Relaxed structures: Ge3NO4F3

In Ge3NO4F3, a fraction x of the N atoms was replaced by As. Every composition used one cell of 22 atoms with 2 of these sites, and the atoms and the lattice relaxed.

Ge6AsNO8F6 (R3), relaxed in rev-vdW-DF2 (VASP):
{"group": "R3", "cell": {"a": 11.625, "c": 8.996}, "sites": [["As", "3a", 0, 0, 0.9519], ["F", "9b", 0.0573, 0.8057, 0.7016], ["F", "9b", 0.07, 0.5924, 0.8425], ["Ge", "9b", 0.209, 0.7656, 0.8389], ["Ge", "9b", 0.2151, 0.1028, 0.7065], ["N", "3a", 0, 0, 0.4575], ["O", "3a", 0, 0, 0.1561], ["O", "3a", 0, 0, 0.7412], ["O", "9b", 0.125, 0.0457, 0.4583], ["O", "9b", 0.1741, 0.0863, 0.9479]]}
